Relaxed structures: In3AlP2Sb2

The amount of S in In3AlP2Sb2 was varied, by putting it in place of one P atom in cells of 48, 32 and 16 atoms. In each cell the atoms and the lattice relaxed.

In3AlP2Sb2 (Amm2), relaxed in r2SCAN:
{"group": "Amm2", "cell": {"a": 4.346, "b": 8.618, "c": 12.273}, "sites": [["Al", "2a", 0, 0, 0.4872], ["In", "2a", 0, 0, 0.9872], ["In", "4e", 0.5, 0.2491, 0.7631], ["P", "4d", 0, 0.2388, 0.3798], ["Sb", "2b", 0.5, 0, 0.1244], ["Sb", "2b", 0.5, 0, 0.6155]]}

In3AlP2Sb2 (Amm2), relaxed in r2SCAN+rVV10:
{"group": "Amm2", "cell": {"a": 4.329, "b": 8.585, "c": 12.223}, "sites": [["Al", "2a", 0, 0, 0.4873], ["In", "2a", 0, 0, 0.987], ["In", "4e", 0.5, 0.249, 0.7631], ["P", "4d", 0, 0.2388, 0.3798], ["Sb", "2b", 0.5, 0, 0.1243], ["Sb", "2b", 0.5, 0, 0.6156]]}

S substituting for P in In3AlP2Sb2 (Amm2), 8.33% S, relaxed in r2SCAN:
48
Lattice="8.7341 -4.3161 6.1191 -8.7341 4.3339 6.1316 -8.7334 -8.6486 -0.0125" pbc="T T T"
Sb -6.546 -4.319 1.408
Sb -2.175 -4.339 1.417
Sb -6.56 -8.629 1.522
Sb -2.164 0.016 1.546
In -10.931 -6.458 3.233
In -6.552 -6.462 3.226
In -2.196 -6.498 3.216
In -6.575 -2.156 3.207
In -2.292 -2.175 3.203
In 2.298 -2.166 3.198
P -8.738 -6.563 4.64
P -4.369 -6.581 4.642
P 0.003 -6.619 4.615
P -8.742 -2.035 4.641
P -4.32 -10.704 4.656
P -4.415 -2.042 4.672
S 0.004 -1.996 4.664
P -4.384 2.081 4.659
In -4.394 -4.325 5.949
Al 0.004 -8.666 5.96
Al -8.733 -8.602 5.956
Al -4.356 -8.635 5.96
In 0 -4.435 6.004
In -13.109 -4.306 5.961
In -8.739 -4.296 5.955
In 4.401 -4.333 5.958
Al -8.737 0.015 5.964
Al -4.382 0.029 5.975
Sb -6.55 -8.64 7.514
Sb -2.178 -8.633 7.532
Sb -2.184 0.009 7.526
Sb -10.922 -4.318 7.631
Sb -6.562 -4.321 7.641
Sb -2.208 -4.292 7.623
Sb 2.209 -4.289 7.624
Sb -6.565 -0.002 7.555
In -10.885 -6.485 9.332
In -6.548 -6.491 9.342
In -2.184 -6.472 9.334
In -2.173 -2.136 9.345
In 2.175 -2.132 9.348
In -6.529 -2.163 9.353
P -8.723 -6.386 10.772
P -4.362 -6.364 10.76
P -4.35 -2.251 10.774
P -0.001 -2.247 10.773
Al -4.362 -4.311 12.088
In 0.001 0.002 12.091

S substituting for P in In3AlP2Sb2 (Amm2), 8.33% S, relaxed in PBEsol:
48
Lattice="8.6914 -4.2955 6.0887 -8.6916 4.3139 6.1018 -8.69 -8.6064 -0.0128" pbc="T T T"
Sb -6.514 -4.297 1.399
Sb -2.164 -4.319 1.409
Sb -6.529 -8.585 1.519
Sb -2.151 0.02 1.544
In -2.185 -6.462 3.203
In -10.878 -6.419 3.221
In -6.52 -6.425 3.213
In -2.276 -2.167 3.19
In 2.282 -2.16 3.185
In -6.541 -2.148 3.192
P -4.298 -10.661 4.632
P 0.003 -6.578 4.59
P -8.696 -6.525 4.615
P -4.348 -6.543 4.616
P -8.698 -2.032 4.615
P -4.393 -2.037 4.648
S 0.003 -2.004 4.635
P -4.363 2.08 4.635
Al -8.69 -8.565 5.921
Al -4.334 -8.594 5.926
Al 0.005 -8.622 5.925
In -13.045 -4.284 5.934
In -8.696 -4.275 5.926
In -4.374 -4.303 5.919
In 4.382 -4.314 5.93
Al -8.694 0.015 5.93
Al -4.361 0.03 5.942
In 0.001 -4.407 5.977
Sb -6.517 -8.598 7.475
Sb -2.166 -8.589 7.493
Sb -6.533 -0.003 7.517
Sb -2.174 0.008 7.487
Sb -10.867 -4.295 7.597
Sb -6.53 -4.3 7.608
Sb -2.2 -4.27 7.59
Sb 2.202 -4.266 7.591
In -10.833 -6.457 9.287
In -6.517 -6.463 9.298
In -2.172 -6.444 9.29
In -6.497 -2.149 9.31
In -2.163 -2.121 9.303
In 2.164 -2.116 9.306
P -8.681 -6.36 10.716
P -4.34 -6.339 10.704
P -4.329 -2.235 10.72
P -0.001 -2.229 10.717
Al -4.34 -4.291 12.025
In 0.001 0.004 12.031

S substituting for P in In3AlP2Sb2 (Amm2), 8.33% S, relaxed in r2SCAN+rVV10:
48
Lattice="8.6999 -4.2984 6.0907 -8.6998 4.3168 6.1035 -8.6996 -8.6147 -0.013" pbc="T T T"
Sb -6.52 -4.302 1.402
Sb -2.166 -4.322 1.412
Sb -6.536 -8.596 1.516
Sb -2.154 0.014 1.543
In -2.187 -6.473 3.201
In -10.889 -6.431 3.22
In -6.526 -6.435 3.212
In -2.281 -2.17 3.194
In 2.288 -2.159 3.188
In -6.55 -2.146 3.19
P -4.301 -10.663 4.635
P -4.352 -6.555 4.62
P 0.003 -6.592 4.592
P -8.704 -6.537 4.617
P -8.708 -2.026 4.617
S 0.004 -1.992 4.64
P -4.368 2.074 4.637
P -4.4 -2.033 4.651
Al -8.699 -8.568 5.928
Al -4.339 -8.601 5.933
Al 0.004 -8.631 5.932
In -13.061 -4.289 5.931
In -8.705 -4.278 5.923
In -4.379 -4.308 5.919
In 4.386 -4.316 5.93
Al -8.702 0.015 5.938
Al -4.366 0.029 5.949
In 0 -4.408 5.965
Sb -6.525 -8.606 7.479
Sb -2.169 -8.598 7.498
Sb -6.54 -0.002 7.523
Sb -2.176 0.008 7.492
Sb -10.88 -4.301 7.594
Sb -6.538 -4.305 7.606
Sb -2.198 -4.273 7.584
Sb 2.198 -4.269 7.584
In -10.842 -6.461 9.288
In -6.523 -6.467 9.3
In -2.175 -6.445 9.289
In -6.502 -2.155 9.311
In -2.165 -2.127 9.303
In 2.166 -2.123 9.306
P -8.689 -6.361 10.723
P -4.344 -6.338 10.71
P -4.332 -2.242 10.725
P -0.001 -2.237 10.722
Al -4.344 -4.294 12.033
In 0 0.002 12.034

S substituting for P in In3AlP2Sb2 (Amm2), 8.33% S, relaxed in HSE06:
48
Lattice="8.7162 -4.3106 6.1147 -8.7163 4.3282 6.1272 -8.7183 -8.643 -0.0123" pbc="T T T"
Sb -6.535 -4.316 1.412
Sb -2.171 -4.336 1.42
Sb -6.55 -8.623 1.52
Sb -2.16 0.017 1.543
In -10.911 -6.457 3.228
In -6.541 -6.46 3.222
In -2.193 -6.493 3.212
In -6.562 -2.155 3.205
In -2.287 -2.171 3.197
In 2.291 -2.161 3.193
P -8.723 -6.555 4.634
P -4.363 -6.572 4.637
P 0.002 -6.608 4.61
P -8.726 -2.04 4.636
P -4.317 -10.699 4.651
P -4.404 -2.046 4.667
S 0.003 -2.002 4.66
P -4.374 2.082 4.654
In -4.385 -4.323 5.946
Al 0.002 -8.658 5.956
Al -8.718 -8.596 5.953
Al -4.35 -8.628 5.956
In 0 -4.435 6.006
In -13.085 -4.306 5.958
In -8.723 -4.295 5.953
In 4.39 -4.328 5.953
Al -8.72 0.013 5.959
Al -4.373 0.028 5.971
Sb -6.539 -8.634 7.514
Sb -2.176 -8.626 7.531
Sb -2.18 0.008 7.527
Sb -10.901 -4.315 7.626
Sb -6.549 -4.317 7.635
Sb -2.205 -4.289 7.62
Sb 2.205 -4.286 7.621
Sb -6.552 -0.004 7.554
In -10.867 -6.479 9.324
In -6.537 -6.483 9.333
In -2.182 -6.466 9.327
In -6.517 -2.164 9.344
In -2.17 -2.136 9.338
In 2.17 -2.131 9.341
P -8.708 -6.385 10.762
P -4.356 -6.364 10.752
P -4.343 -2.246 10.765
P -0.001 -2.241 10.763
Al -4.355 -4.309 12.08
In 0.001 0.002 12.082

S substituting for P in In3AlP2Sb2 (Amm2), 12.5% S, relaxed in r2SCAN:
32
Lattice="-8.7623 0 0 4.3812 -8.6676 -0.0143 0 0.0203 12.1991" pbc="T T T"
Sb -2.185 -4.335 1.408
Sb 2.185 -4.335 1.408
Sb -6.579 -0.011 1.508
Sb -2.183 -0.011 1.508
In -2.195 -6.507 3.189
In 2.195 -6.507 3.189
In -6.491 -2.175 3.21
In -2.271 -2.175 3.21
P -4.381 -6.596 4.605
P 0 -6.637 4.59
P -4.381 -2.067 4.676
S 0 -1.97 4.654
Al -4.381 -8.614 5.941
In -4.381 -4.355 5.927
In 0 -4.432 5.951
Al -4.381 0.006 5.955
Sb -2.192 -8.642 7.496
Sb 2.192 -8.642 7.496
Sb -6.567 -4.301 7.597
Sb -2.196 -4.301 7.597
In -2.186 -6.478 9.305
In 2.186 -6.478 9.305
In -6.575 -2.135 9.312
In -2.187 -2.135 9.312
P -4.381 -6.375 10.72
P 0 -6.367 10.723
P -4.381 -2.247 10.725
P 0 -2.247 10.723
In 0 -8.646 12.021
Al -4.381 -4.31 12.037
Al 0 -4.307 12.032
In 0 0.016 12.025

S substituting for P in In3AlP2Sb2 (Amm2), 12.5% S, relaxed in PBEsol:
32
Lattice="-8.717 0 0 4.3585 -8.6333 -0.0148 0 0.0211 12.1331" pbc="T T T"
Sb -2.174 -4.32 1.401
Sb 2.174 -4.32 1.401
Sb -6.546 -0.01 1.504
Sb -2.171 -0.01 1.504
In -2.183 -6.478 3.175
In 2.183 -6.478 3.175
In -6.456 -2.171 3.194
In -2.261 -2.171 3.194
P -4.358 -6.566 4.577
P 0 -6.6 4.563
S 0 -1.981 4.62
P -4.358 -2.066 4.657
Al -4.358 -8.585 5.902
In 0 -4.397 5.906
In -4.358 -4.343 5.898
Al -4.358 0.009 5.919
Sb -2.18 -8.606 7.455
Sb 2.18 -8.606 7.455
Sb -6.536 -4.282 7.559
Sb -2.181 -4.282 7.559
In -2.173 -6.453 9.255
In 2.173 -6.453 9.255
In -6.541 -2.122 9.263
In -2.176 -2.122 9.263
P -4.358 -6.354 10.659
P 0 -6.351 10.667
P -4.358 -2.231 10.665
P 0 -2.231 10.663
Al -4.358 -4.292 11.968
Al 0 -4.288 11.964
In -4.358 0.019 11.972
In 0 0.017 11.958

S substituting for P in In3AlP2Sb2 (Amm2), 12.5% S, relaxed in r2SCAN+rVV10:
32
Lattice="-8.7334 0 0 4.3667 -8.631 -0.015 0 0.0213 12.1335" pbc="T T T"
Sb -2.178 -4.317 1.402
Sb 2.178 -4.317 1.402
Sb -6.558 -0.014 1.5
Sb -2.175 -0.014 1.5
In -2.188 -6.48 3.172
In 2.188 -6.48 3.172
In -6.468 -2.169 3.198
In -2.265 -2.169 3.198
P -4.367 -6.569 4.578
P 0 -6.606 4.562
S 0 -1.968 4.626
P -4.367 -2.058 4.656
Al -4.367 -8.579 5.909
In 0 -4.402 5.906
In -4.367 -4.339 5.896
Al -4.367 0.009 5.926
Sb -2.185 -8.604 7.456
Sb 2.185 -8.604 7.456
Sb -6.549 -4.28 7.553
Sb -2.184 -4.28 7.553
In -2.178 -6.448 9.256
In 2.178 -6.448 9.256
In -6.553 -2.123 9.264
In -2.18 -2.123 9.264
P -4.367 -6.346 10.659
P 0 -6.341 10.666
P -4.367 -2.237 10.666
P 0 -2.237 10.664
Al -4.367 -4.291 11.973
Al 0 -4.287 11.969
In -4.367 0.021 11.97
In 0 0.018 11.956

S substituting for P in In3AlP2Sb2 (Amm2), 25% S, relaxed in r2SCAN:
16
Lattice="0 -8.7651 -0.0135 4.3876 -4.3726 6.0585 -4.3876 4.3924 6.0721" pbc="T T T"
In 2.289 -10.935 3.173
In 2.216 -6.57 3.173
In -2.289 -2.17 3.186
In -2.216 2.195 3.186
P 0 -6.724 4.544
S 0 -1.98 4.628
Al 0 -8.723 5.893
In 0 -4.488 5.859
Sb 2.188 -8.741 7.474
Sb -2.183 -4.363 7.548
Sb 2.183 -4.363 7.548
Sb -2.188 0.024 7.488
P 0 -6.448 10.743
P 0 -2.294 10.672
Al 0 -4.34 11.99
In 0 -0.023 11.964

S substituting for P in In3AlP2Sb2 (Amm2), 25% S, relaxed in PBEsol:
16
Lattice="0 -8.7041 -0.0197 4.3689 -4.338 6.032 -4.3689 4.3662 6.0517" pbc="T T T"
In 2.279 -10.867 3.152
In 2.205 -6.507 3.165
In -2.279 -2.163 3.171
In -2.205 2.197 3.184
P 0 -6.653 4.52
S 0 -2.001 4.599
Al 0 -8.664 5.85
In 0 -4.449 5.861
Sb 2.178 -8.676 7.426
Sb -2.178 0.028 7.445
Sb -2.184 -4.318 7.529
Sb 2.184 -4.318 7.529
P 0 -2.26 10.622
P 0 -6.406 10.695
Al 0 -4.303 11.929
In 0 -0.018 11.917

S substituting for P in In3AlP2Sb2 (Amm2), 25% S, relaxed in r2SCAN+rVV10:
16
Lattice="0 -8.7821 -0.0224 4.3509 -4.3749 6.0053 -4.3509 4.4072 6.0277" pbc="T T T"
In 2.27 -10.944 3.142
In 2.201 -6.603 3.126
In -2.201 2.179 3.149
In -2.27 -2.162 3.165
P 0 -6.752 4.492
S 0 -1.944 4.599
In 0 -4.477 5.719
Al 0 -8.718 5.852
Sb 2.172 -8.747 7.433
Sb -2.135 -4.375 7.467
Sb 2.135 -4.375 7.467
Sb -2.172 0.035 7.455
P 0 -2.287 10.595
P 0 -6.447 10.678
Al 0 -4.332 11.9
In 0 -0.016 11.878

S substituting for P in In3AlP2Sb2 (Amm2), 25% S, relaxed in HSE06:
16
Lattice="0 -8.7932 -0.0129 4.3623 -4.3871 6.0505 -4.3623 4.4061 6.0633" pbc="T T T"
In 2.273 -10.968 3.165
In 2.202 -6.601 3.16
In -2.273 -2.175 3.178
In -2.202 2.193 3.172
P 0 -6.749 4.539
S 0 -1.982 4.63
In 0 -4.5 5.817
Al 0 -8.744 5.883
Sb 2.176 -8.77 7.477
Sb -2.158 -4.384 7.54
Sb 2.158 -4.384 7.54
Sb -2.176 0.024 7.49
P 0 -6.473 10.737
P 0 -2.29 10.662
Al 0 -4.35 11.973
In 0 -0.022 11.958
